Relaxed structures: Cd3Be2Se4Te

In Cd3Be2Se4Te, every Cd atom was replaced by Mg, Sn or Hg. Each began in the structure of Cd3Be2Se4Te, and the atoms and the lattice relaxed within its symmetry.

Cd3Be2Se4Te (R3m), relaxed in PBEsol (our DFT code):
{"group": "R3m", "cell": {"a": 4.061, "c": 51.559}, "sites": [["Be", "3a", 0, 0, 0.6081], ["Be", "3a", 0, 0, 0.9962], ["Cd", "3a", 0, 0, 0.2016], ["Cd", "3a", 0, 0, 0.392], ["Cd", "3a", 0, 0, 0.7971], ["Se", "3a", 0, 0, 0.1517], ["Se", "3a", 0, 0, 0.3414], ["Se", "3a", 0, 0, 0.7468], ["Se", "3a", 0, 0, 0.9534], ["Te", "3a", 0, 0, 0.5616]]}

Cd3Be2Se4Te (R3m), relaxed in HISS (our DFT code):
{"group": "R3m", "cell": {"a": 4.086, "c": 51.639}, "sites": [["Be", "3a", 0, 0, 0.6078], ["Be", "3a", 0, 0, 0.996], ["Cd", "3a", 0, 0, 0.2017], ["Cd", "3a", 0, 0, 0.3923], ["Cd", "3a", 0, 0, 0.7973], ["Se", "3a", 0, 0, 0.1516], ["Se", "3a", 0, 0, 0.3416], ["Se", "3a", 0, 0, 0.7469], ["Se", "3a", 0, 0, 0.9534], ["Te", "3a", 0, 0, 0.5613]]}

Mg3Be2Se4Te (R3m), relaxed in r2SCAN (VASP):
{"group": "R3m", "cell": {"a": 4.025, "c": 50.706}, "sites": [["Be", "3a", 0, 0, 0.6073], ["Be", "3a", 0, 0, 0.9971], ["Mg", "3a", 0, 0, 0.2003], ["Mg", "3a", 0, 0, 0.3942], ["Mg", "3a", 0, 0, 0.7973], ["Se", "3a", 0, 0, 0.1502], ["Se", "3a", 0, 0, 0.3436], ["Se", "3a", 0, 0, 0.7471], ["Se", "3a", 0, 0, 0.9534], ["Te", "3a", 0, 0, 0.5595]]}

Mg3Be2Se4Te (R3m), relaxed in HISS (our DFT code):
{"group": "R3m", "cell": {"a": 4.011, "c": 50.657}, "sites": [["Be", "3a", 0, 0, 0.6074], ["Be", "3a", 0, 0, 0.9969], ["Mg", "3a", 0, 0, 0.2006], ["Mg", "3a", 0, 0, 0.3939], ["Mg", "3a", 0, 0, 0.7973], ["Se", "3a", 0, 0, 0.1504], ["Se", "3a", 0, 0, 0.3433], ["Se", "3a", 0, 0, 0.747], ["Se", "3a", 0, 0, 0.9534], ["Te", "3a", 0, 0, 0.5598]]}

Mg3Be2Se4Te (R3m), relaxed in HSE06 (our DFT code):
{"group": "R3m", "cell": {"a": 4.018, "c": 50.787}, "sites": [["Be", "3a", 0, 0, 0.6075], ["Be", "3a", 0, 0, 0.9969], ["Mg", "3a", 0, 0, 0.2006], ["Mg", "3a", 0, 0, 0.3939], ["Mg", "3a", 0, 0, 0.7973], ["Se", "3a", 0, 0, 0.1504], ["Se", "3a", 0, 0, 0.3432], ["Se", "3a", 0, 0, 0.747], ["Se", "3a", 0, 0, 0.9534], ["Te", "3a", 0, 0, 0.5599]]}

Hg3Be2Se4Te (R3m), unstable to distortion according to a learned potential, relaxed in r2SCAN (VASP):
{"group": "R3m", "cell": {"a": 4.103, "c": 52.561}, "sites": [["Be", "3a", 0, 0, 0.6082], ["Be", "3a", 0, 0, 0.9958], ["Hg", "3a", 0, 0, 0.2016], ["Hg", "3a", 0, 0, 0.3911], ["Hg", "3a", 0, 0, 0.7966], ["Se", "3a", 0, 0, 0.1526], ["Se", "3a", 0, 0, 0.341], ["Se", "3a", 0, 0, 0.7471], ["Se", "3a", 0, 0, 0.9538], ["Te", "3a", 0, 0, 0.5623]]}

Hg3Be2Se4Te (R3m), unstable to distortion according to a learned potential, relaxed in HISS (our DFT code):
{"group": "R3m", "cell": {"a": 4.099, "c": 51.728}, "sites": [["Be", "3a", 0, 0, 0.0041], ["Be", "3a", 0, 0, 0.3921], ["Hg", "3a", 0, 0, 0.2029], ["Hg", "3a", 0, 0, 0.6083], ["Hg", "3a", 0, 0, 0.7983], ["Se", "3a", 0, 0, 0.0465], ["Se", "3a", 0, 0, 0.253], ["Se", "3a", 0, 0, 0.6586], ["Se", "3a", 0, 0, 0.8479], ["Te", "3a", 0, 0, 0.4384]]}

Hg3Be2Se4Te (R3m), unstable to distortion according to a learned potential, relaxed in HSE06 (our DFT code):
{"group": "R3m", "cell": {"a": 4.11, "c": 52.113}, "sites": [["Be", "3a", 0, 0, 0.6081], ["Be", "3a", 0, 0, 0.9958], ["Hg", "3a", 0, 0, 0.2018], ["Hg", "3a", 0, 0, 0.3914], ["Hg", "3a", 0, 0, 0.7969], ["Se", "3a", 0, 0, 0.1523], ["Se", "3a", 0, 0, 0.3411], ["Se", "3a", 0, 0, 0.747], ["Se", "3a", 0, 0, 0.9535], ["Te", "3a", 0, 0, 0.562]]}

Sn3Be2Se4Te (R3m), held on the lattice of Cd3Be2Se4Te, relaxed in PBEsol (our DFT code):
{"group": "R3m", "cell": {"a": 4.061, "c": 51.557}, "sites": [["Be", "3a", 0, 0, 0.6164], ["Be", "3a", 0, 0, 0.9952], ["Se", "3a", 0, 0, 0.1542], ["Se", "3a", 0, 0, 0.3311], ["Se", "3a", 0, 0, 0.7439], ["Se", "3a", 0, 0, 0.9537], ["Sn", "3a", 0, 0, 0.2063], ["Sn", "3a", 0, 0, 0.3838], ["Sn", "3a", 0, 0, 0.7944], ["Te", "3a", 0, 0, 0.5711]]}

Sn3Be2Se4Te (R3m), held on the lattice of Cd3Be2Se4Te, relaxed in r2SCAN (VASP):
{"group": "R3m", "cell": {"a": 4.1, "c": 52.02}, "sites": [["Be", "3a", 0, 0, 0.6149], ["Be", "3a", 0, 0, 0.9944], ["Se", "3a", 0, 0, 0.1539], ["Se", "3a", 0, 0, 0.3324], ["Se", "3a", 0, 0, 0.7445], ["Se", "3a", 0, 0, 0.9536], ["Sn", "3a", 0, 0, 0.2059], ["Sn", "3a", 0, 0, 0.3852], ["Sn", "3a", 0, 0, 0.795], ["Te", "3a", 0, 0, 0.5703]]}

Sn3Be2Se4Te (R3m), held on the lattice of Cd3Be2Se4Te, relaxed in HISS (our DFT code):
{"group": "R3m", "cell": {"a": 4.087, "c": 51.633}, "sites": [["Be", "3a", 0, 0, 0.615], ["Be", "3a", 0, 0, 0.9943], ["Se", "3a", 0, 0, 0.1536], ["Se", "3a", 0, 0, 0.3322], ["Se", "3a", 0, 0, 0.7444], ["Se", "3a", 0, 0, 0.9534], ["Sn", "3a", 0, 0, 0.2062], ["Sn", "3a", 0, 0, 0.3853], ["Sn", "3a", 0, 0, 0.7953], ["Te", "3a", 0, 0, 0.5703]]}

Sn3Be2Se4Te (R3m), held on the lattice of Cd3Be2Se4Te, relaxed in HSE06 (our DFT code):
{"group": "R3m", "cell": {"a": 4.099, "c": 51.91}, "sites": [["Be", "3a", 0, 0, 0.6152], ["Be", "3a", 0, 0, 0.9942], ["Se", "3a", 0, 0, 0.1539], ["Se", "3a", 0, 0, 0.3319], ["Se", "3a", 0, 0, 0.7442], ["Se", "3a", 0, 0, 0.9535], ["Sn", "3a", 0, 0, 0.2063], ["Sn", "3a", 0, 0, 0.385], ["Sn", "3a", 0, 0, 0.7952], ["Te", "3a", 0, 0, 0.5706]]}
